Zr4PtPd3Si3Ge (Pm)

This crystal was modelled from Hf4PtPd3Si4 (Pm; itself made from HfPdSi by substitution) by replacing Hf by Zr, then replacing 25% of the Si by Ge in an ordered pattern.

The DFT code relaxed the cell in PBE, with the DFT code's soft PAW datasets, plane waves to 420 eV, Gaussian smearing of 0.1 eV. A copy was also relaxed with the machine-learned potential PET-OMat-S.

Computing times, on virtual CPUs of a shared Intel Xeon (Granite Rapids) server
Method | k-points | One run
PBE | 5×8×4 | 3.8 min on 1 CPU
HSE06 | 3×4×2 | 6.7 min on 1 CPU
PET-OMat-S | n/a | under 1 s on 1 CPU
One run is the wall time to compute the 12-atom cell from scratch, at fixed geometry with those k-points, plus any analysis of its bands, orbitals and charges, which differs between methods.

The crystal is monoclinic (Pm). Its primitive cell in POSCAR format:
Zr4PtPd3Si3Ge
1.0
0 0.0014 -6.6674
-3.9347 0 0
0 7.6797 -0.0245
Ge Si Pd Zr Pt
1 3 3 4 1
Direct
0.7433 0 0.1267
0.2608 0.5 0.8765
0.2395 0 0.3772
0.7603 0.5 0.6204
0.1447 0.5 0.5629
0.8602 0 0.4464
0.3499 0 0.0609
0.4732 0 0.6796
0.5245 0.5 0.3194
0.9732 0 0.82
0.0303 0.5 0.1812
0.64 0.5 0.9287

Property | Method and value
Formation energy (eV/atom) | PBE gives −1.023, PET-OMat-S gives −1.014
Volume per atom (Å³) | PBE gives 16.79, PET-OMat-S gives 16.79
Bulk modulus (GPa) | PET-OMat-S gives 159

It has no band gap in PBE.

At 0 K, PET-OMat-S finds no imaginary vibration in a supercell of 48 atoms. Its PBE energy of mixing from Zr4PtPd3Si4 and Zr4PtPd3Ge4 in the Pm structure is +3 meV/atom.